Relaxed structures: Ge7Si5

In Ge7Si5, one Ge atom in 21 (next to 3 Ge and 1 Si) was replaced by As, Sb or Bi. All runs used one cell of 36 atoms, in which the atoms and the lattice relaxed.

Ge7Si5 (P1), relaxed in r2SCAN:
36
Lattice="3.7363 -2.7859 7.4653 -2.4904 5.567 7.4633 -6.2243 -8.3511 0.001" pbc="T T T"
Si -0.62 0.481 1.859
Ge -4.987 -9.252 2.508
Si -3.107 -2.313 3.119
Ge -1.244 -3.699 3.733
Ge -1.245 1.869 3.732
Si -5.607 -5.097 4.346
Si 0.618 -2.314 4.346
Ge -3.726 -6.468 4.959
Ge -3.727 -0.9 4.958
Si -1.869 -5.087 5.606
Si -1.87 0.481 5.605
Ge -6.249 -3.718 6.192
Ge -0.024 -0.935 6.192
Ge -4.328 -7.917 6.845
Ge -4.329 -2.349 6.844
Si -2.488 -9.331 7.466
Si -2.489 -3.763 7.465
Si -2.49 1.805 7.464
Ge -0.649 -7.918 8.086
Ge -0.649 -2.35 8.085
Ge -0.65 3.218 8.084
Ge -4.954 -6.503 8.738
Ge 1.271 -3.719 8.738
Ge -4.955 -0.935 8.737
Si -3.108 -5.088 9.324
Si -3.109 0.48 9.323
Ge -1.251 -6.47 9.973
Ge -1.252 -0.902 9.972
Si -5.597 -2.314 10.583
Si 0.628 0.469 10.583
Ge -3.734 -3.7 11.197
Si -1.871 -2.315 11.81
Ge 0.009 1.882 12.422
Si -4.359 -5.088 13.07
Ge -2.514 -0.936 13.656
Ge -0.594 0.433 14.308

As substituting for Ge (next to 3 Ge and 1 Si) in Ge7Si5 (P1), 1 in 21, relaxed in r2SCAN:
36
Lattice="3.7223 -2.7882 7.4702 -2.4914 5.5679 7.472 -6.2195 -8.3605 0.0094" pbc="T T T"
Si -0.618 0.5 1.861
Ge 1.225 -0.9 2.513
Si -3.126 -2.324 3.132
Ge -1.248 -3.71 3.731
Ge -1.239 1.864 3.745
Si 0.615 -2.334 4.34
Si -5.602 -5.107 4.362
Ge -3.731 -6.475 4.973
Ge -3.727 -0.908 4.968
Si -1.868 -5.091 5.61
Si -1.891 0.489 5.619
Ge -6.24 -3.728 6.206
Ge -0.014 -0.908 6.155
Ge -4.318 -7.92 6.87
Ge -4.328 -2.345 6.86
Si -2.493 -9.348 7.477
Si -2.512 -3.792 7.471
Si -2.493 1.809 7.479
Ge -0.663 -7.927 8.095
As -0.661 -2.353 8.096
Ge -0.657 3.223 8.094
Ge -4.956 -6.502 8.752
Ge 1.292 -3.756 8.758
Ge -4.964 -0.943 8.755
Si -3.106 -5.091 9.347
Si -3.125 0.481 9.319
Ge -1.267 -6.489 9.988
Ge -1.274 -0.876 10.031
Si -5.609 -2.318 10.603
Si 0.634 0.473 10.589
Ge -3.753 -3.714 11.215
Si -1.887 -2.342 11.827
Ge 0.005 1.879 12.43
Si -4.362 -5.096 13.093
Ge -2.527 -0.948 13.664
Ge -0.612 0.425 14.301

As substituting for Ge (next to 3 Ge and 1 Si) in Ge7Si5 (P1), 1 in 21, relaxed in PBEsol:
36
Lattice="3.7172 -2.7813 7.4727 -2.4908 5.5563 7.4767 -6.2185 -8.3455 0.0111" pbc="T T T"
Si -0.621 0.501 1.862
Ge 1.222 -0.895 2.515
Si -3.126 -2.321 3.136
Ge -1.247 -3.703 3.731
Ge -1.237 1.86 3.75
Si 0.614 -2.328 4.34
Si -5.601 -5.096 4.365
Ge -3.733 -6.462 4.979
Ge -3.726 -0.907 4.972
Si -1.87 -5.078 5.612
Si -1.895 0.491 5.623
Ge -6.24 -3.723 6.212
Ge -0.019 -0.908 6.159
Ge -4.318 -7.907 6.875
Ge -4.326 -2.342 6.865
Si -2.496 -9.335 7.481
Si -2.51 -3.786 7.476
Si -2.492 1.804 7.485
Ge -0.67 -7.911 8.096
As -0.663 -2.347 8.099
Ge -0.66 3.218 8.101
Ge -4.955 -6.49 8.758
Ge 1.287 -3.75 8.763
Ge -4.965 -0.944 8.763
Si -3.128 0.48 9.322
Si -3.109 -5.079 9.354
Ge -1.272 -6.477 9.992
Ge -1.276 -0.876 10.033
Si -5.611 -2.312 10.613
Si 0.634 0.473 10.595
Ge -3.757 -3.706 11.222
Si -1.89 -2.338 11.831
Ge 0.002 1.876 12.436
Si -4.366 -5.086 13.1
Ge -2.531 -0.947 13.669
Ge -0.615 0.423 14.306

Sb substituting for Ge (next to 3 Ge and 1 Si) in Ge7Si5 (P1), 1 in 21, relaxed in r2SCAN:
36
Lattice="3.7414 -2.798 7.4998 -2.4975 5.5854 7.4974 -6.2475 -8.3897 0.0074" pbc="T T T"
Ge -4.405 -5.164 0.645
Si -0.586 0.5 1.874
Ge -4.987 -9.296 2.51
Si -3.135 -2.347 3.164
Ge -1.251 1.882 3.742
Ge -1.259 -3.718 3.766
Si 0.631 -2.339 4.325
Si -5.629 -5.124 4.368
Ge -3.742 -6.5 4.965
Ge -3.738 -0.906 4.985
Si -1.88 -5.135 5.618
Si -1.895 0.504 5.615
Ge 0.029 -0.84 6.084
Ge -0.039 -6.544 6.248
Ge -6.286 -3.74 6.209
Ge -4.31 -7.924 6.884
Ge -4.38 -2.353 6.869
Si -2.499 -9.378 7.507
Si -2.626 -3.88 7.465
Si -2.485 1.798 7.499
Sb -0.654 -2.359 8.126
Ge -0.655 3.233 8.103
Ge -4.994 -6.535 8.784
Ge 1.402 -3.838 8.827
Ge -4.976 -0.951 8.79
Si -3.142 -5.135 9.39
Si -3.152 0.503 9.364
Ge -1.271 -6.509 10.025
Ge -1.311 -0.813 10.162
Si -5.614 -2.339 10.634
Si 0.638 0.495 10.647
Ge -3.757 -3.729 11.257
Si -1.898 -2.349 11.905
Ge 0.011 1.9 12.489
Si -4.384 -5.106 13.141
Ge -0.586 0.4 14.348

Sb substituting for Ge (next to 3 Ge and 1 Si) in Ge7Si5 (P1), 1 in 21, relaxed in PBEsol:
36
Lattice="3.7317 -2.7908 7.5064 -2.4994 5.575 7.5098 -6.2438 -8.3753 0.011" pbc="T T T"
Ge -4.404 -5.156 0.649
Si -0.59 0.502 1.878
Ge -4.988 -9.278 2.515
Si -3.139 -2.34 3.172
Ge -1.262 -3.709 3.769
Ge -1.251 1.878 3.75
Si 0.627 -2.334 4.325
Si -5.627 -5.113 4.376
Ge -3.743 -6.487 4.975
Ge -3.736 -0.904 4.996
Si -1.881 -5.122 5.625
Si -1.897 0.506 5.625
Ge 0.026 -0.841 6.088
Ge -6.286 -3.736 6.22
Ge -0.047 -6.535 6.255
Ge -4.31 -7.909 6.896
Ge -4.38 -2.349 6.881
Si -2.504 -9.366 7.518
Si -2.63 -3.877 7.476
Si -2.487 1.791 7.512
Sb -0.662 -2.35 8.137
Ge -0.662 3.231 8.114
Ge -4.998 -6.524 8.798
Ge 1.395 -3.834 8.837
Ge -4.977 -0.952 8.806
Si -3.148 -5.123 9.405
Si -3.158 0.505 9.377
Ge -1.28 -6.497 10.038
Ge -1.318 -0.809 10.179
Si -5.619 -2.332 10.654
Si 0.631 0.498 10.661
Ge -3.764 -3.721 11.274
Si -1.906 -2.343 11.922
Ge 0.004 1.897 12.506
Si -4.39 -5.094 13.16
Ge -0.596 0.398 14.363

Bi substituting for Ge (next to 3 Ge and 1 Si) in Ge7Si5 (P1), 1 in 21, relaxed in r2SCAN:
36
Lattice="3.7494 -2.8012 7.533 -2.4965 5.5952 7.5288 -6.2584 -8.4057 0.0038" pbc="T T T"
Ge -4.412 -5.176 0.659
Si -0.577 0.495 1.886
Si -3.137 -2.35 3.185
Ge -1.256 1.894 3.748
Ge -1.263 -3.72 3.791
Si 0.639 -2.336 4.325
Si -5.636 -5.132 4.38
Ge -3.741 -6.514 4.974
Ge -3.74 -0.904 5.007
Si -1.882 -5.154 5.639
Si -1.888 0.511 5.623
Ge 0.054 -0.807 6.052
Ge -6.3 -3.745 6.221
Ge -0.043 -6.56 6.292
Ge -4.309 -7.929 6.902
Ge -4.394 -2.361 6.891
Si -2.502 -9.392 7.541
Si -2.682 -3.931 7.479
Si -2.477 1.791 7.524
Ge -0.651 3.241 8.122
Bi -0.652 -2.355 8.161
Ge -5.011 -6.555 8.818
Ge -4.973 -0.955 8.825
Ge 1.458 -3.884 8.884
Si -3.159 -5.157 9.429
Si -3.157 0.514 9.412
Ge -7.476 -3.721 10.032
Ge -1.272 -6.517 10.07
Ge -1.33 -0.778 10.266
Si -5.611 -2.346 10.672
Si 0.635 0.51 10.703
Ge -3.755 -3.735 11.304
Si -1.903 -2.347 11.974
Ge 0.016 1.911 12.552
Si -4.39 -5.108 13.196
Ge -0.573 0.391 14.409

Bi substituting for Ge (next to 3 Ge and 1 Si) in Ge7Si5 (P1), 1 in 21, relaxed in PBEsol:
36
Lattice="3.7419 -2.7955 7.5275 -2.496 5.5864 7.5265 -6.2551 -8.3947 0.0062" pbc="T T T"
Ge -4.411 -5.172 0.661
Si -0.579 0.499 1.886
Si -3.14 -2.347 3.186
Ge -1.255 1.891 3.749
Ge -1.265 -3.713 3.788
Si 0.636 -2.335 4.318
Si -5.635 -5.125 4.379
Ge -3.742 -6.502 4.973
Ge -3.737 -0.902 5.008
Si -1.882 -5.144 5.635
Si -1.889 0.512 5.623
Ge 0.053 -0.807 6.046
Ge -6.299 -3.741 6.219
Ge -0.05 -6.553 6.289
Ge -4.306 -7.917 6.902
Ge -4.393 -2.357 6.889
Si -2.504 -9.383 7.539
Si -2.682 -3.927 7.477
Si -2.475 1.786 7.523
Ge -0.655 3.239 8.118
Bi -0.656 -2.351 8.157
Ge -5.013 -6.546 8.815
Ge -4.972 -0.956 8.825
Ge 1.455 -3.882 8.878
Si -3.163 -5.149 9.427
Si -3.161 0.515 9.406
Ge -7.476 -3.715 10.031
Ge -1.278 -6.507 10.065
Ge -1.335 -0.776 10.263
Si -5.612 -2.343 10.672
Si 0.631 0.51 10.697
Ge -3.758 -3.73 11.3
Si -1.907 -2.346 11.968
Ge 0.012 1.91 12.546
Si -4.394 -5.098 13.191
Ge -0.578 0.386 14.397
